Rh4Cu (R-3m)

The starting structure is a calculated one from the Alexandria database (agm003298529).

Method
We optimised the atoms and lattice with plane-wave r2SCAN in our DFT code, keeping the symmetry. We then ran the hybrid HSE06 (our DFT code) on the result. For comparison we relaxed it with PBEsol (our DFT code) and the machine-learned potential PET-OMAD-S.

Computing times, on virtual CPUs of a shared AMD EPYC server
Method | k-points | One run
r2SCAN (our DFT code) | 15×15×15 | 2.2 min on 1 CPU
r2SCAN (VASP) | 15×15×15 | not given
PBEsol (our DFT code) | 15×15×15 | 73 s on 1 CPU
r2SCAN (our DFT code, second run) | 15×15×15 | 1.7 min on 1 CPU
HSE06 (our DFT code) | 14×14×14 | 69 s on 16 CPUs
HSE12s (our DFT code) | 14×14×14 | 42 s on 16 CPUs
PET-OMAD-S | n/a | under 1 s on 1 CPU
One run is the wall time to compute the 5-atom cell from scratch, at fixed geometry with those k-points, plus any analysis of its bands, orbitals and charges, which differs between methods.

HSE06 tends to make a metal's bands too wide and its moments too large, so a GGA is often nearer to measurement. The density of states is a broadened average over interpolated bands, and can be 20% or more from the value at the Fermi level itself.

Properties
Property | Method and value
Formation energy (eV/atom) | r2SCAN gives 0.026, PBEsol gives 0.032, PET-OMAD-S gives 0.026
Volume per atom (Å³) | r2SCAN gives 13.37, PBEsol gives 13.17, PET-OMAD-S gives 13.14
Bulk modulus (GPa) | PBEsol gives 265, PET-OMAD-S gives 257
Density of states at E_F (states/eV per atom) | r2SCAN gives 1.14, HSE06 gives 0.78, PBEsol gives 1.18
Shear modulus (GPa) | PBEsol gives 139, PET-OMAD-S gives 139
Debye temperature from elasticity (K) | PBEsol gives 479, PET-OMAD-S gives 477
Highest phonon at Γ (cm⁻¹) | PBEsol gives 262, PET-OMAD-S gives 251

It has no band gap in r2SCAN, and the states at the Fermi level are mainly Rh d. It has none in HSE06 or HSE12s either.

Stability
At 0 K, PBEsol finds no imaginary vibration at the zone centre. In r2SCAN it is unstable against its elements.

Structure
The crystal is trigonal, R-3m (No. 166, hexagonal axes), with a = 2.677 Å, c = 32.313 Å. Its sites are Cu 3a (0, 0, 0); Rh 6c (0, 0, 0.2005), 6c (0, 0, 0.3985).